Computed properties of Y2MnPd4As3 (P-4m2)

This crystal was derived from Y2MnNi4P3 (P-4m2) by replacing P by As, then replacing Ni by Pd.

Structure relaxed by PBEsol in our DFT code. Also run on that structure: the hybrid HSE06 (our DFT code) and r2SCAN (VASP). Relaxed separately: the machine-learned potential SevenNet-l3i5.

Computing times, on virtual CPUs of a shared AMD EPYC server
Method | k-points | One run
PBEsol (our DFT code) | 8×8×3 | 94 s on 1 CPU
r2SCAN (VASP) | 8×8×3 | not given
HSE06 (our DFT code) | 8×8×3 | 91 s on 12 CPUs
SevenNet-l3i5 | n/a | under 1 s on 1 CPU
PBEsol+DMFT (w2dynamics) | 8×8×4 | not given
One run is the wall time to compute the 10-atom cell from scratch, at fixed geometry with those k-points, plus any analysis of its bands, orbitals and charges, which differs between methods. DMFT's k-points and times are for primitive cells, which can have fewer atoms, and one run covers its bands and all the iterations of its loop.

The formation energy's elemental references include antiferromagnetic fcc Mn. HSE06 tends to make a metal's bands too wide and its moments too large, so a GGA is often nearer to measurement. The density of states is a broadened average over interpolated bands, and can be 20% or more from the value at the Fermi level itself. Bulk Y2MnPd4As3 was computed with parallel spins. At its relaxed geometry under PBEsol, the lower of two antiparallel starts ends within 15 meV per magnetic atom, so the true order is left open.

data_Y2MnPd4As3
_symmetry_space_group_name_H-M 'P-4m2'
_symmetry_Int_Tables_number 115
_cell_length_a 4.024
_cell_length_b 4.024
_cell_length_c 11.032
_cell_angle_alpha 90
_cell_angle_beta 90
_cell_angle_gamma 90
loop_
_atom_site_label
_atom_site_fract_x
_atom_site_fract_y
_atom_site_fract_z
As1 0.5 0.5 0
As2 0.5 0 0.3593
Mn1 0 0 0
Pd1 0.5 0.5 0.5
Pd2 0 0 0.5
Pd3 0.5 0 0.1425
Y1 0 0.5 0.2713

Property | Method and value
Formation energy (eV/atom) | PBEsol gives −0.771, SevenNet-l3i5 gives −0.809
Spin moment per atom (μB) | PBEsol gives 0.44, HSE06 gives 0.49, r2SCAN gives 0.45
Volume per atom (Å³) | PBEsol gives 17.86, SevenNet-l3i5 gives 18.85
Bulk modulus (GPa) | SevenNet-l3i5 gives 100
Density of states at E_F (states/eV per atom) | PBEsol gives 0.51, HSE06 gives 0.31, r2SCAN gives 0.43

It has no band gap in PBEsol. It has none in HSE06 either. Dynamical mean-field theory (PBEsol+DMFT in w2dynamics; U = 6 eV and J = 0.76 eV on Mn d; U = 5.1 eV and J = 0.7 eV on Pd d; a static U of 2 eV on As p) describes the paramagnet at 600 K. Such results depend on U and J, and some true Mott insulators stay metals. The paramagnet is a metal whose carriers scatter strongly off the large moments of Mn, so no mass enhancement is given. It has unscreened d moments of up to 4.0 μB.

At 0 K, SevenNet-l3i5 finds a vibration that is very soft or unstable.